Relaxed structures: Ta3W2Mo

One point defect at a time was put into Ta3W2Mo: Mo vacancy; Ta vacancy (next to 4 Mo, 4 Ta and 6 W). The perfect cell has 36 atoms. Its lattice was held, and the atoms relaxed.

Ta3W2Mo (Pm), relaxed in r2SCAN:
{"group": "Pm", "cell": {"a": 2.833, "b": 4.534, "c": 7.83, "beta": 90.29}, "sites": [["Mo", "1b", 0.3385, 0.5, 0.3336], ["Ta", "1a", 0.0006, 0, 0.4965], ["Ta", "1a", 0.3466, 0, 0.8335], ["Ta", "1b", 0.9946, 0.5, 0.0034], ["W", "1a", 0.6563, 0, 0.1695], ["W", "1b", 0.6634, 0.5, 0.6635]]}

Ta3W2Mo (Pm), relaxed in PBEsol:
{"group": "Pm", "cell": {"a": 2.806, "b": 4.51, "c": 7.803, "beta": 90.18}, "sites": [["Mo", "1a", 0.3373, 0, 0.3335], ["Ta", "1a", 0.9965, 0, 0.0036], ["Ta", "1b", 0.0007, 0.5, 0.4965], ["Ta", "1b", 0.3438, 0.5, 0.8334], ["W", "1a", 0.6633, 0, 0.6634], ["W", "1b", 0.6584, 0.5, 0.1696]]}

A neutral Mo vacancy in Ta3W2Mo (Pm), 36-atom cell, relaxed in r2SCAN:
35
Lattice="0 -9.0679 0 -2.8535 -4.534 -7.8374 8.4999 -4.534 0.0215" pbc="T T T"
Ta 3.8 -15.849 -6.517
Ta 3.8 -11.354 -6.517
Ta -1.872 -11.35 -6.522
Ta 0.968 -11.35 -6.519
Ta -1.872 -6.786 -6.522
Ta 0.968 -6.786 -6.519
W 1.87 -13.602 -5.192
W 4.697 -13.602 -5.191
W -0.996 -9.068 -5.18
W 1.853 -9.068 -5.177
W 4.685 -9.068 -5.191
W -0.969 -4.534 -5.198
Ta -0.008 -11.348 -3.878
Ta 2.827 -11.343 -3.876
Ta -0.008 -6.788 -3.878
Ta 2.827 -6.793 -3.876
Ta 5.686 -11.244 -3.827
Ta 5.686 -6.892 -3.827
Mo 6.608 -13.602 -2.598
Mo 0.936 -9.068 -2.603
Mo 3.795 -9.068 -2.598
Mo 0.928 -4.534 -2.615
Mo 3.814 -4.534 -2.62
W 4.68 -11.351 -1.313
W 7.504 -11.354 -1.299
W 1.855 -6.793 -1.327
W 4.68 -6.785 -1.313
W 7.504 -6.782 -1.299
W 1.855 -2.275 -1.327
Ta 5.7 -9.068 -0.15
Ta -0.011 -9.068 -0.029
Ta 2.838 -9.068 -0.036
Ta -0.006 -4.534 -0.046
Ta 2.809 -4.534 -0.019
Ta 5.647 -4.534 0.001

A neutral Mo vacancy in Ta3W2Mo (Pm), 36-atom cell, relaxed in PBEsol:
35
Lattice="0 -9.0208 0 -2.8186 -4.5104 -7.8078 8.4187 -4.5104 0.0131" pbc="T T T"
Ta 3.763 -15.766 -6.498
Ta -1.856 -11.289 -6.497
Ta 0.958 -11.291 -6.498
Ta 3.763 -11.296 -6.498
Ta -1.856 -6.753 -6.497
Ta 0.958 -6.751 -6.498
W 1.856 -13.531 -5.175
W 4.657 -13.531 -5.177
W -0.982 -9.021 -5.161
W 1.843 -9.021 -5.166
W 4.646 -9.021 -5.178
W -0.953 -4.51 -5.176
Ta -0.003 -11.287 -3.865
Ta 2.805 -11.282 -3.867
Ta -0.003 -6.755 -3.865
Ta 2.805 -6.76 -3.867
Ta 5.637 -11.187 -3.821
Ta 5.637 -6.855 -3.821
Mo 6.545 -13.531 -2.596
Mo 0.928 -9.021 -2.596
Mo 3.755 -9.021 -2.594
Mo 0.918 -4.51 -2.604
Mo 3.772 -4.51 -2.614
W 4.642 -11.292 -1.314
W 7.442 -11.293 -1.304
W 1.843 -6.756 -1.324
W 4.642 -6.749 -1.314
W 7.442 -6.749 -1.304
W 1.843 -2.265 -1.324
Ta 5.645 -9.021 -0.152
Ta -0.006 -9.021 -0.029
Ta 2.814 -9.021 -0.036
Ta -0.004 -4.51 -0.046
Ta 2.788 -4.51 -0.021
Ta 5.602 -4.51 -0.008

A neutral Ta vacancy (next to 4 Mo, 4 Ta and 6 W) in Ta3W2Mo (Pm), 36-atom cell, relaxed in r2SCAN (doubtful: the result may have an error that comes from the set-up or the analysis):
35
Lattice="0 -9.0679 0 -2.8535 -4.534 -7.8374 8.4999 -4.534 0.0215" pbc="T T T"
Ta 3.777 -15.869 -6.54
Ta 0.943 -11.335 -6.498
Ta 3.791 -11.335 -6.525
Ta -1.873 -6.801 -6.537
Ta 0.968 -6.801 -6.515
Ta -1.921 -11.335 -6.395
W 1.87 -13.6 -5.175
W 4.715 -13.628 -5.168
W 1.87 -9.07 -5.175
W -0.971 -9.048 -5.185
W 4.715 -9.042 -5.168
W -0.971 -4.554 -5.185
Ta -0.087 -11.335 -3.891
Ta 2.838 -11.335 -3.893
Ta 5.658 -11.335 -3.873
Ta -0.013 -6.801 -3.877
Ta 2.936 -6.801 -3.884
Mo 6.599 -13.65 -2.632
Mo 0.962 -9.063 -2.621
Mo 3.799 -9.067 -2.603
Mo 6.599 -9.02 -2.632
Mo 0.962 -4.539 -2.621
Mo 3.799 -4.535 -2.603
W 4.698 -6.801 -1.371
W 4.698 -11.335 -1.32
W 7.531 -11.335 -1.306
W 1.865 -6.801 -1.332
W 7.517 -6.801 -1.313
W 1.857 -2.267 -1.343
Ta 8.485 -13.582 -0.007
Ta 2.815 -9.051 -0.018
Ta 8.485 -9.088 -0.007
Ta 5.652 -9.046 -0.024
Ta 2.815 -4.55 -0.018
Ta 5.652 -4.556 -0.024

A neutral Ta vacancy (next to 4 Mo, 4 Ta and 6 W) in Ta3W2Mo (Pm), 36-atom cell, relaxed in PBEsol (doubtful: the result may have an error that comes from the set-up or the analysis):
35
Lattice="0 -9.0208 0 -2.8186 -4.5104 -7.8078 8.4187 -4.5104 0.0131" pbc="T T T"
Ta 3.744 -15.786 -6.515
Ta 0.934 -11.276 -6.481
Ta 3.753 -11.276 -6.505
Ta -1.859 -6.766 -6.51
Ta 0.959 -6.766 -6.493
Ta -1.899 -11.276 -6.381
W 4.676 -13.557 -5.155
W 1.857 -13.53 -5.16
W -0.957 -9.003 -5.167
W 1.857 -9.022 -5.16
W 4.676 -8.995 -5.155
W -0.957 -4.528 -5.167
Ta -0.082 -11.276 -3.877
Ta 2.812 -11.276 -3.88
Ta 5.608 -11.276 -3.865
Ta -0.006 -6.766 -3.866
Ta 2.909 -6.766 -3.875
Mo 6.536 -13.576 -2.626
Mo 0.95 -9.017 -2.612
Mo 3.762 -9.021 -2.599
Mo 6.536 -8.976 -2.626
Mo 0.95 -4.514 -2.612
Mo 3.762 -4.511 -2.599
W 4.661 -6.766 -1.373
W 4.66 -11.276 -1.32
W 7.467 -11.276 -1.311
W 1.858 -6.766 -1.329
W 7.45 -6.766 -1.318
W 1.842 -2.255 -1.337
Ta -0.01 -9.003 -0.029
Ta 2.793 -9.005 -0.022
Ta 5.603 -9.001 -0.028
Ta -0.01 -4.529 -0.029
Ta 2.793 -4.526 -0.022
Ta 5.603 -4.53 -0.028
